Relaxed structures: Co5Ni6Cu

In Co5Ni6Cu, one Co atom in 15 (site 2 of 3) was replaced by Fe or Ga. All runs used one cell of 36 atoms, in which the atoms and the lattice relaxed.

Co5Ni6Cu (Cmmm), spin-polarized, relaxed in r2SCAN:
{"group": "Cmmm", "cell": {"a": 3.493, "b": 10.32, "c": 7.114}, "sites": [["Co", "2a", 0, 0, 0], ["Co", "4i", 0, 0.3346, 0], ["Co", "4j", 0, 0.3262, 0.5], ["Cu", "2d", 0, 0, 0.5], ["Ni", "4l", 0, 0.5, 0.2513], ["Ni", "8n", 0, 0.1682, 0.2472]]}

Co5Ni6Cu (Cmmm), spin-polarized, relaxed in PBEsol:
{"group": "Cmmm", "cell": {"a": 3.456, "b": 10.387, "c": 7.008}, "sites": [["Co", "2a", 0, 0, 0], ["Co", "4i", 0, 0.3332, 0], ["Co", "4j", 0, 0.3273, 0.5], ["Cu", "2d", 0, 0, 0.5], ["Ni", "4l", 0, 0.5, 0.2483], ["Ni", "8n", 0, 0.1677, 0.2469]]}

Fe substituting for Co (site 2 of 3) in Co5Ni6Cu (Cmmm), 1 in 15, spin-polarized, relaxed in r2SCAN:
{"group": "Amm2", "cell": {"a": 7.114, "b": 10.527, "c": 10.307}, "sites": [["Co", "2a", 0, 0, 0.3346], ["Co", "2a", 0, 0, 0.9975], ["Co", "2b", 0.5, 0, 0.0079], ["Co", "2b", 0.5, 0, 0.659], ["Co", "4d", 0, 0.1673, 0.8337], ["Co", "4d", 0, 0.1676, 0.4983], ["Co", "4d", 0, 0.1676, 0.1681], ["Co", "4e", 0.5, 0.1661, 0.1598], ["Co", "4e", 0.5, 0.1669, 0.5069], ["Cu", "2b", 0.5, 0, 0.333], ["Cu", "4e", 0.5, 0.1667, 0.8333], ["Fe", "2a", 0, 0, 0.667], ["Ni", "4c", 0.246, 0, 0.1654], ["Ni", "4c", 0.2485, 0, 0.5009], ["Ni", "4c", 0.2529, 0, 0.8338], ["Ni", "8f", 0.2477, 0.1661, 0.0018], ["Ni", "8f", 0.248, 0.1673, 0.665], ["Ni", "8f", 0.2515, 0.1666, 0.3334]]}

Fe substituting for Co (site 2 of 3) in Co5Ni6Cu (Cmmm), 1 in 15, spin-polarized, relaxed in PBEsol:
{"group": "Amm2", "cell": {"a": 7.013, "b": 10.382, "c": 10.388}, "sites": [["Co", "2a", 0, 0, 0.3336], ["Co", "2a", 0, 0, 0.9996], ["Co", "2b", 0.5, 0, 0.0065], ["Co", "2b", 0.5, 0, 0.6606], ["Co", "4d", 0, 0.167, 0.1666], ["Co", "4d", 0, 0.1674, 0.8339], ["Co", "4d", 0, 0.1674, 0.4994], ["Co", "4e", 0.5, 0.1661, 0.1607], ["Co", "4e", 0.5, 0.167, 0.506], ["Cu", "2b", 0.5, 0, 0.3333], ["Cu", "4e", 0.5, 0.1667, 0.8334], ["Fe", "2a", 0, 0, 0.6665], ["Ni", "4c", 0.2466, 0, 0.1655], ["Ni", "4c", 0.2475, 0, 0.501], ["Ni", "4c", 0.2492, 0, 0.8335], ["Ni", "8f", 0.2472, 0.1665, 0.0011], ["Ni", "8f", 0.2475, 0.1671, 0.6656], ["Ni", "8f", 0.2487, 0.1666, 0.3333]]}

Ga substituting for Co (site 2 of 3) in Co5Ni6Cu (Cmmm), 1 in 15, spin-polarized, relaxed in r2SCAN:
{"group": "Amm2", "cell": {"a": 7.097, "b": 10.531, "c": 10.361}, "sites": [["Co", "2a", 0, 0, 0.3344], ["Co", "2a", 0, 0, 0.9983], ["Co", "2b", 0.5, 0, 0.0071], ["Co", "2b", 0.5, 0, 0.6584], ["Co", "4d", 0, 0.1662, 0.1679], ["Co", "4d", 0, 0.1707, 0.4949], ["Co", "4d", 0, 0.1714, 0.8375], ["Co", "4e", 0.5, 0.166, 0.5071], ["Co", "4e", 0.5, 0.1663, 0.1597], ["Cu", "2b", 0.5, 0, 0.3328], ["Cu", "4e", 0.5, 0.1666, 0.8328], ["Ga", "2a", 0, 0, 0.6678], ["Ni", "4c", 0.2462, 0, 0.1652], ["Ni", "4c", 0.2478, 0, 0.5], ["Ni", "4c", 0.2525, 0, 0.8346], ["Ni", "8f", 0.2474, 0.1685, 0.6655], ["Ni", "8f", 0.2492, 0.1661, 0.0014], ["Ni", "8f", 0.2523, 0.1665, 0.3336]]}

Ga substituting for Co (site 2 of 3) in Co5Ni6Cu (Cmmm), 1 in 15, spin-polarized, relaxed in PBEsol:
{"group": "Amm2", "cell": {"a": 7.016, "b": 10.395, "c": 10.415}, "sites": [["Co", "2a", 0, 0, 0.0002], ["Co", "2a", 0, 0, 0.3331], ["Co", "2b", 0.5, 0, 0.0062], ["Co", "2b", 0.5, 0, 0.6604], ["Co", "4d", 0, 0.1667, 0.1665], ["Co", "4d", 0, 0.1703, 0.4965], ["Co", "4d", 0, 0.1709, 0.8371], ["Co", "4e", 0.5, 0.1663, 0.5057], ["Co", "4e", 0.5, 0.1666, 0.1604], ["Cu", "2b", 0.5, 0, 0.3325], ["Cu", "4e", 0.5, 0.1669, 0.8335], ["Ga", "2a", 0, 0, 0.6671], ["Ni", "4c", 0.2468, 0, 0.1654], ["Ni", "4c", 0.2487, 0, 0.4992], ["Ni", "4c", 0.2504, 0, 0.835], ["Ni", "8f", 0.248, 0.1665, 0.0011], ["Ni", "8f", 0.249, 0.1683, 0.6661], ["Ni", "8f", 0.2493, 0.1663, 0.3333]]}
